Relaxed structures: LiNbO3

In LiNbO3, every Li atom was replaced by K or Ag. Each began in the structure of LiNbO3, and the atoms and the lattice relaxed within its symmetry.

AgNbO3 (C2/m), unstable to distortion according to a learned potential, relaxed in PBEsol (doubtful):
{"group": "C2/m", "cell": {"a": 5.478, "b": 9.313, "c": 6.658, "beta": 107.65}, "sites": [["Ag", "4h", 0, 0.3039, 0.5], ["Nb", "4g", 0, 0.16, 0], ["O", "4i", 0.0149, 0, 0.8181], ["O", "8j", 0.1465, 0.2933, 0.823]]}
